Relaxed structures: MgZnSe2

A uniaxial stress strained MgZnSe2 along [0001]. Positive strain is tensile. Indices refer to the conventional cell of the ordered crystal (R-3m). On the cubic axes of the simpler crystal in which Mg and Zn aren't told apart, [0001] is of the type <111>. The atoms and the rest of the lattice relaxed, so that the only stress is the imposed one.

MgZnSe2 (R-3m), relaxed in PBEsol (SIESTA):
{"group": "R-3m", "cell": {"a": 3.816, "c": 18.721}, "sites": [["Mg", "3a", 0, 0, 0], ["Se", "6c", 0, 0, 0.2465], ["Zn", "3b", 0, 0, 0.5]]}

MgZnSe2 (R-3m), -2% uniaxial strain along [0001], relaxed in PBE (VASP):
{"group": "R-3m", "cell": {"a": 3.869, "c": 18.463}, "sites": [["Mg", "3a", 0, 0, 0], ["Se", "6c", 0, 0, 0.2474], ["Zn", "3b", 0, 0, 0.5]]}

MgZnSe2 (R-3m), -2% uniaxial strain along [0001], relaxed in PBEsol (SIESTA):
{"group": "R-3m", "cell": {"a": 3.835, "c": 18.347}, "sites": [["Mg", "3a", 0, 0, 0], ["Se", "6c", 0, 0, 0.2467], ["Zn", "3b", 0, 0, 0.5]]}

MgZnSe2 (R-3m), -1% uniaxial strain along [0001], relaxed in PBE (VASP):
{"group": "R-3m", "cell": {"a": 3.859, "c": 18.651}, "sites": [["Mg", "3a", 0, 0, 0], ["Se", "6c", 0, 0, 0.2474], ["Zn", "3b", 0, 0, 0.5]]}

MgZnSe2 (R-3m), -1% uniaxial strain along [0001], relaxed in PBEsol (SIESTA):
{"group": "R-3m", "cell": {"a": 3.825, "c": 18.534}, "sites": [["Mg", "3a", 0, 0, 0], ["Se", "6c", 0, 0, 0.2466], ["Zn", "3b", 0, 0, 0.5]]}

MgZnSe2 (R-3m), +1% uniaxial strain along [0001], relaxed in PBE (VASP):
{"group": "R-3m", "cell": {"a": 3.842, "c": 19.028}, "sites": [["Mg", "3a", 0, 0, 0], ["Se", "6c", 0, 0, 0.2473], ["Zn", "3b", 0, 0, 0.5]]}

MgZnSe2 (R-3m), +1% uniaxial strain along [0001], relaxed in PBEsol (SIESTA):
{"group": "R-3m", "cell": {"a": 3.807, "c": 18.909}, "sites": [["Mg", "3a", 0, 0, 0], ["Se", "6c", 0, 0, 0.2464], ["Zn", "3b", 0, 0, 0.5]]}

MgZnSe2 (R-3m), +2% uniaxial strain along [0001], relaxed in PBE (VASP):
{"group": "R-3m", "cell": {"a": 3.833, "c": 19.216}, "sites": [["Mg", "3a", 0, 0, 0], ["Se", "6c", 0, 0, 0.2472], ["Zn", "3b", 0, 0, 0.5]]}

MgZnSe2 (R-3m), +2% uniaxial strain along [0001], relaxed in r2SCAN (GPAW):
{"group": "R-3m", "cell": {"a": 3.803, "c": 19.071}, "sites": [["Mg", "3a", 0, 0, 0], ["Se", "6c", 0, 0, 0.247], ["Zn", "3b", 0, 0, 0.5]]}

MgZnSe2 (R-3m), +2% uniaxial strain along [0001], relaxed in PBEsol (SIESTA):
{"group": "R-3m", "cell": {"a": 3.798, "c": 19.096}, "sites": [["Mg", "3a", 0, 0, 0], ["Se", "6c", 0, 0, 0.2463], ["Zn", "3b", 0, 0, 0.5]]}

MgZnSe2 (R-3m), +2% uniaxial strain along [0001], other dimensions held, relaxed in PBE (VASP):
{"group": "R-3m", "cell": {"a": 3.85, "c": 19.216}, "sites": [["Mg", "3a", 0, 0, 0], ["Se", "6c", 0, 0, 0.2472], ["Zn", "3b", 0, 0, 0.5]]}

MgZnSe2 (R-3m), +2% uniaxial strain along [0001], other dimensions held, relaxed in PBEsol (SIESTA):
{"group": "R-3m", "cell": {"a": 3.816, "c": 19.096}, "sites": [["Mg", "3a", 0, 0, 0], ["Se", "6c", 0, 0, 0.2463], ["Zn", "3b", 0, 0, 0.5]]}
